Magnetic moments of SrEu2BiSb4 (I4/mcm)

The starting structure is that of Sr3Sn4Bi (I4/mcm), with the Sr on one of its sites replaced by Eu, and Sn replaced by Sb.

Method
VASP relaxed the atoms and the lattice in PBE+U, with PBE PAW potentials (Sr_sv, Sb, Eu, Bi), a 520 eV cutoff, Gaussian smearing of 0.1 eV, U = 6 eV on Eu f and 4×4×4 k-points along the computed cell's own vectors. The spins are collinear and spin–orbit coupling is left out, so no moment has an orbital part. An atom's moment is the part within a sphere round it, so the atoms' moments needn't add up to the cell's. In a test, a search of spin orders like the one below ended with antiparallel spins for three in four known antiferromagnets, and with parallel ones for seven in eight ferromagnets.

Computing times, on virtual CPUs of a shared server
Method | k-points | Work | Runs | Total CPU time
PBE+U (VASP) | 4×4×4 | 1 cell of 16 atoms, relaxed | 5 | 8.9 h
A total includes any relaxation, mostly from another method's geometry, and further runs for band edges, spin states, other properties or references, whose cells and meshes can differ.

A machine-learned potential finds that the relaxed structure, once disturbed, distorts and gains about 22 meV per atom or more. The PBE+U formation energy is against the pure elements, each relaxed by the same method, and has no fitted corrections. In a test on known compounds, such values lay typically 0.05 eV per atom from measured enthalpies, and over 0.18 in one case of ten. It doesn't show whether the crystal is stable against other compounds.

Structure
The crystal is tetragonal, I4/mcm (No. 140), with a = 8.973 Å, c = 12.926 Å. These and the sites are of the conventional cell, and the computed one has 16 atoms.

Element | Site | Position | Spin moment in PBE+U (μB)
Sr | 4a | 0, 0, 1/4 | 0.00
Sb | 16l | 0.3646, 0.1354, 0.1769 | 0.00
Eu | 8h | 0.1589, 0.3411, 0 | 6.75
Bi | 4c | 0, 0, 0 | −0.03

Results
Net spin moment of the 16-atom cell: PBE+U gives 28.60 μB
Formation energy: PBE+U gives −0.587 eV/atom
Volume: PBE+U gives 32.52 Å³ per atom

In PBE+U the state given has parallel spins, and no gap or one of under 0.1 eV. Its spins started with sizes of 7 μB on Eu. The crystal was first relaxed from a start with parallel spins, and two other patterns of signs were then tried at that geometry. The first state is the one given. The nearest other had antiparallel spins that cancel, and lay within 1 meV per atom of Eu of it, above or below. So small a difference leaves the true order open. The relaxation kept the symmetry of the atoms and their starting spins. Any distortions of under 0.02 Å were then averaged out.